Relaxed structures: CdTe

Films of CdTe with (001) faces were cut to different thicknesses. Each has the bulk's composition, and bare surfaces. The in-plane lattice was held at the bulk's, and all atoms relaxed.

CdTe (Pnma), relaxed in HSE06 (VASP):
{"group": "Pnma", "cell": {"a": 7.521, "b": 4.814, "c": 8.045}, "sites": [["Cd", "4c", 0.1382, 0.25, 0.8854], ["Te", "4c", 0.2409, 0.75, 0.0543]]}

The (001) surface of CdTe (Pnma), 7.7 Å film, relaxed in HSE06 (VASP):
8
Lattice="7.5198 0 0 0 4.814 0 0 0 18.6677" pbc="T T F"
Te 6.073 1.204 6.481
Cd 1.12 1.204 7.401
Cd 5.391 3.611 7.835
Te 2.455 3.611 8.05
Te 6.215 3.611 10.617
Cd 1.631 3.611 10.833
Cd 4.88 1.204 11.267
Te 2.313 1.204 12.187

The (001) surface of CdTe (Pnma), 7.7 Å film, relaxed in PBEsol (GPAW):
8
Lattice="7.0668 0 0 0 4.7371 0 0 0 18.6677" pbc="T T F"
Te 5.678 1.184 6.299
Cd 1.044 1.184 7.454
Cd 5.11 3.553 7.7
Te 2.301 3.553 8.201
Te 5.835 3.553 10.467
Cd 1.577 3.553 10.968
Cd 4.577 1.184 11.213
Te 2.145 1.184 12.368

The (001) surface of CdTe (Pnma), 7.7 Å film, relaxed in r2SCAN (VASP):
8
Lattice="7.3158 0 0 0 4.8211 0 0 0 18.6677" pbc="T T F"
Te 5.886 1.205 6.382
Cd 1.084 1.205 7.424
Cd 5.277 3.616 7.768
Te 2.384 3.616 8.105
Te 6.042 3.616 10.563
Cd 1.619 3.616 10.899
Cd 4.742 1.205 11.243
Te 2.228 1.205 12.285

The (001) surface of CdTe (Pnma), 11.5 Å film, relaxed in HSE06 (VASP):
12
Lattice="7.5198 0 0 0 4.814 0 0 0 22.4976" pbc="T T F"
Te 5.572 1.204 6.314
Cd 0.533 1.204 7.43
Cd 4.836 3.611 7.626
Te 1.915 3.611 7.936
Te 5.607 3.611 10.436
Cd 2.604 3.611 10.701
Cd 4.916 1.204 11.797
Te 1.913 1.204 12.062
Te 5.604 1.204 14.562
Cd 2.684 1.204 14.872
Cd 6.987 3.611 15.068
Te 1.947 3.611 16.183

The (001) surface of CdTe (Pnma), 11.5 Å film, relaxed in PBEsol (GPAW):
12
Lattice="7.0668 0 0 0 4.7371 0 0 0 22.4976" pbc="T T F"
Te 5.075 1.184 6.216
Cd 0.35 1.184 7.531
Cd 4.462 3.553 7.596
Te 1.661 3.553 8.138
Te 5.386 3.553 10.33
Cd 2.449 3.553 10.834
Cd 4.618 1.184 11.664
Te 1.681 1.184 12.168
Te 5.405 1.184 14.359
Cd 2.605 1.184 14.902
Cd 6.717 3.553 14.966
Te 1.992 3.553 16.282

The (001) surface of CdTe (Pnma), 11.5 Å film, relaxed in r2SCAN (VASP):
12
Lattice="7.3158 0 0 0 4.8211 0 0 0 22.4976" pbc="T T F"
Te 5.306 1.205 6.25
Cd 0.412 1.205 7.481
Cd 4.653 3.616 7.603
Te 1.767 3.616 7.997
Te 5.506 3.616 10.394
Cd 2.505 3.616 10.743
Cd 4.811 1.205 11.755
Te 1.81 1.205 12.104
Te 5.548 1.205 14.501
Cd 2.663 1.205 14.895
Cd 6.904 3.616 15.017
Te 2.009 3.616 16.248

The (001) surface of CdTe (Pnma), 15.3 Å film, relaxed in HSE06 (VASP):
16
Lattice="7.5198 0 0 0 4.814 0 0 0 26.3276" pbc="T T F"
Te 5.844 1.204 6.256
Cd 0.849 1.204 7.249
Cd 5.195 3.611 7.605
Te 2.239 3.611 7.672
Cd 2.829 3.611 10.443
Te 5.824 3.611 10.435
Te 2.185 1.204 11.794
Cd 5.114 1.204 11.822
Cd 1.355 1.204 14.505
Te 5.945 1.204 14.534
Te 2.064 3.611 15.892
Cd 6.588 3.611 15.884
Cd 1.435 3.611 18.723
Te 5.999 3.611 18.656
Cd 4.609 1.204 19.079
Te 2.084 1.204 20.072

The (001) surface of CdTe (Pnma), 15.3 Å film, relaxed in PBEsol (GPAW):
16
Lattice="7.0668 0 0 0 4.7371 0 0 0 26.3276" pbc="T T F"
Te 5.383 1.184 6.238
Cd 0.74 1.184 7.377
Cd 4.913 3.553 7.667
Te 2.051 3.553 7.893
Te 5.684 3.553 10.435
Cd 2.754 3.553 10.6
Te 1.896 1.184 11.824
Cd 4.846 1.184 11.769
Te 5.43 1.184 14.504
Cd 1.313 1.184 14.559
Cd 6.287 3.553 15.728
Te 2.151 3.553 15.893
Te 5.584 3.553 18.434
Cd 1.379 3.553 18.66
Cd 4.274 1.184 18.951
Te 1.85 1.184 20.089

The (001) surface of CdTe (Pnma), 15.3 Å film, relaxed in r2SCAN (VASP):
16
Lattice="7.3158 0 0 0 4.8211 0 0 0 26.3276" pbc="T T F"
Te 5.613 1.205 6.209
Cd 0.779 1.205 7.295
Cd 5.069 3.616 7.603
Te 2.138 3.616 7.719
Te 5.776 3.616 10.421
Cd 2.783 3.616 10.474
Te 2.077 1.205 11.789
Cd 5.027 1.205 11.794
Cd 1.369 1.205 14.533
Te 5.735 1.205 14.538
Te 2.119 3.616 15.906
Cd 6.441 3.616 15.854
Te 5.796 3.616 18.608
Cd 1.411 3.616 18.724
Cd 4.437 1.205 19.033
Te 1.956 1.205 20.118
